Computed properties of TiNi2Si3 (I4/mmm)

The starting structure is a calculated one from the Alexandria database (agm002186920).

Our DFT code relaxed the cell in r2SCAN, with our DFT code's soft PAW datasets, plane waves to 500 eV, Gaussian smearing of 0.1 eV. That geometry also served for the hybrid HSE06 (our DFT code). A copy was also relaxed with PBEsol (our DFT code) and the machine-learned potential PET-OMat-S.

Computing times, on virtual CPUs of a shared AMD EPYC server
Method | k-points | One run
r2SCAN (our DFT code) | 8×8×3 | 92 s on 1 CPU
r2SCAN (VASP) | 8×8×3 | not given
PBEsol (our DFT code) | 8×8×3 | 52 s on 1 CPU
r2SCAN+rVV10 (our DFT code) | 8×8×3 | 64 s on 1 CPU
HSE06 (our DFT code) | 8×8×3 | 60 s on 6 CPUs
PET-OMat-S | n/a | under 1 s on 1 CPU
One run is the wall time to compute the 12-atom cell from scratch, at fixed geometry with those k-points, plus any analysis of its bands, orbitals and charges, which differs between methods.

The properties listed below are for a state with no moment on Ni. HSE06 tends to make a metal's bands too wide and its moments too large, so a GGA is often nearer to measurement. The density of states is a broadened average over interpolated bands, and can be 20% or more from the value at the Fermi level itself.

Property | r2SCAN | HSE06 | PBEsol | PET-OMat-S
Formation energy (eV/atom) | −0.538 | n/a | −0.614 | −0.526
Volume per atom (Å³) | 13.29 | n/a | 13.18 | 13.54
Bulk modulus (GPa) | n/a | n/a | 170 | 152
Density of states within 0.4 eV of E_F (states/eV per atom) | 0.43 | 0.33 | 0.45 | n/a
Shear modulus (GPa) | n/a | n/a | 86 | 76
Debye temperature from elasticity (K) | n/a | n/a | 569 | 539
Highest phonon at Γ (cm⁻¹) | n/a | n/a | 488 | 481

It has no band gap in r2SCAN, and the states at the Fermi level are mainly Ni d and Ti d. It has none in HSE06 either.

At 0 K, PBEsol finds no imaginary vibration at the zone centre.

{"space_group": "I4/mmm (No. 139)", "abc_angstrom": [3.71, 3.71, 23.166], "angles": [90, 90, 90], "sites": [["Si", "4e", 0, 0, 0.3056], ["Si", "8g", 0, 0.5, 0.0509], ["Ti", "4e", 0, 0, 0.1492], ["Ni", "4d", 0, 0.5, 0.25], ["Ni", "4e", 0, 0, 0.3992]]}